Computed properties of SrBiF5 (C2/c)

The starting structure is a calculated one, made by putting other elements into a structure from the Materials Project or the Crystallography Open Database and relaxing it with the learned potential PET-OMat.

How was it computed?
The geometry is from HSE06 (VASP, 520 eV cutoff) under symmetry constraints. Values from r2SCAN (VASP) and the machine-learned potential SevenNet-l3i5 follow a separate relaxation.

Computing times, on virtual CPUs of a shared Intel Xeon server
Method | k-points | One run
HSE06 (VASP) | 3×3×2 | 10 min on 16 CPUs
r2SCAN (VASP) | 6×6×5 | 6.7 min on 16 CPUs
SevenNet-l3i5 | n/a | under 1 s on 1 CPU
One run is the wall time to compute the 14-atom cell from scratch, at fixed geometry with those k-points, plus any analysis of its bands, orbitals and charges, which differs between methods. Semilocal runs correct the energies, forces and stresses of HSE06 (VASP) for a coarse k-mesh, and a single run's time leaves them out.

Spin-orbit coupling is left out of the properties listed below, though the crystal holds Bi. The HSE06 k-mesh is coarse, which can put its gap about 0.1 eV off.

Where are the atoms?
The crystal is monoclinic (C2/c). Its primitive cell in POSCAR format:
SrBiF5
1.0
2.1911 -8.0452 -0.002
2.1911 8.0452 -0.002
-0.3227 0 5.8392
F Sr Bi
10 2 2
Direct
0.128 0.872 0.75
0.872 0.128 0.25
0.6983 0.3141 0.4977
0.3017 0.6859 0.5023
0.6859 0.3017 0.0023
0.3141 0.6983 0.9977
0.7809 0.6971 0.1076
0.2191 0.3029 0.8924
0.3029 0.2191 0.3924
0.6971 0.7809 0.6076
0.821 0.179 0.75
0.179 0.821 0.25
0.5769 0.4231 0.75
0.4231 0.5769 0.25

What is known of its stability?
At 0 K, PBEsol in the program GPAW finds it unstable against strain.

What does the calculation predict?
Property | HSE06 | r2SCAN | SevenNet-l3i5
Band gap (eV) | 6.01 | 5.16 | n/a
Formation energy (eV/atom) | −3.155 | −3.323 | −3.129
Volume per atom (Å³) | 14.70 | 14.44 | 15.06
Harmonic-mean electron mass (m_e) | n/a | 1.360 | n/a

In HSE06 the gap is direct.